Tetragonal Mg2Sc2Nb from first principles

Mg2Sc2Nb was built from Mg2Sc2Zr (I4/mmm) by replacing Zr by Ti, then replacing Ti by Nb.

The geometry is from r2SCAN (VASP, 450 eV cutoff) under symmetry constraints. Single-point runs followed with revTPSS (VASP). Values from PBEsol (VASP) and the machine-learned potential PET-MAD-S 1.6 follow a separate relaxation.

Computing times, on virtual CPUs of a shared Intel Xeon server
Method | k-points | One run
r2SCAN (VASP) | 13×13×13 | not given
PBEsol (VASP) | 13×13×13 | not given
revTPSS (VASP) | 13×13×13 | not given
OFR2 (VASP) | 13×13×13 | not given
PET-MAD-S 1.6 | n/a | under 1 s on 1 CPU
PBEsol+DMFT (w2dynamics) | 12×12×12 | 5.9 min on 8 CPUs
One run is the wall time to compute the 5-atom cell from scratch, at fixed geometry with those k-points, plus any analysis of its bands, orbitals and charges, which differs between methods. DMFT's k-points and times are for primitive cells, which can have fewer atoms, and one run covers its bands and all the iterations of its loop.

The density of states is a broadened average over interpolated bands, and can be 20% or more from the value at the Fermi level itself.

The crystal is tetragonal, I4/mmm (No. 139), with a = 3.032 Å, c = 23.897 Å. Its sites are Mg 4e (0, 0, 0.1998); Sc 4e (0, 0, 0.4072); Nb 2a (0, 0, 0).

Property | r2SCAN | PBEsol | PET-MAD-S 1.6 | revTPSS
Formation energy (eV/atom) | 0.017 | 0.029 | 0.034 | n/a
Volume per atom (Å³) | 21.96 | 21.38 | 22.21 | n/a
Bulk modulus (GPa) | n/a | n/a | 54 | n/a
Density of states at E_F (states/eV per atom) | 0.88 | 0.97 | n/a | 0.97

It has no band gap in r2SCAN, and the states at the Fermi level are mainly Sc d and Nb d. Dynamical mean-field theory (PBEsol+DMFT in w2dynamics; U = 3 eV and J = 0.48 eV on Nb d) describes the paramagnet at 600 K. Such results depend on U and J. The paramagnet is a Fermi liquid. It has a mass enhancement of 1.0 and no large unscreened d moment.

At 0 K, PET-MAD-S 1.6 finds no imaginary vibration in a supercell of 80 atoms.